Zr4CoCu (I422)

This crystal was built from Zr4CoAu (I422; itself made from Hf2Ni by substitution) by replacing Au by Cu.

We optimised the atoms and lattice with plane-wave PBE in Quantum ESPRESSO, keeping the symmetry. For comparison we relaxed it with the machine-learned potential MACE-MPA-0.

Computing times, on virtual CPUs of a shared server
Method | k-points | One run
PBE (Quantum ESPRESSO) | 8×8×8 | 2.1 min on 8 CPUs
MACE-MPA-0 | n/a | under 1 s on 1 CPU
One run is the wall time to compute the 6-atom cell from scratch, at fixed geometry with those k-points, plus any analysis of its bands, orbitals and charges, which differs between methods.

The density of states is a broadened average over interpolated bands, and can be 20% or more from the value at the Fermi level itself. The properties listed below are for a state with no moment on Co.

The crystal is tetragonal (I422). Its primitive cell in extended XYZ format, in Å:
6
Lattice="-3.2684 2.6153 -3.2684 3.2684 2.6153 3.2684 3.2684 -2.6153 -3.2684" pbc="T T T"
Co 0 2.615 0
Zr 1.067 1.308 -2.202
Zr 2.202 1.308 1.067
Zr -1.067 1.308 -4.335
Zr 4.335 1.308 -1.067
Cu 0 0 0

Formation energy (eV/atom): PBE gives −0.179, MACE-MPA-0 gives −0.175
Volume per atom (Å³): PBE gives 18.63, MACE-MPA-0 gives 18.83
Bulk modulus (GPa): MACE-MPA-0 gives 112
Density of states at E_F (states/eV per atom): PBE gives 1.17

It has no band gap in PBE, and the states at the Fermi level are mainly Zr d.

At 0 K, MACE-MPA-0 finds no imaginary vibration in a supercell of 48 atoms.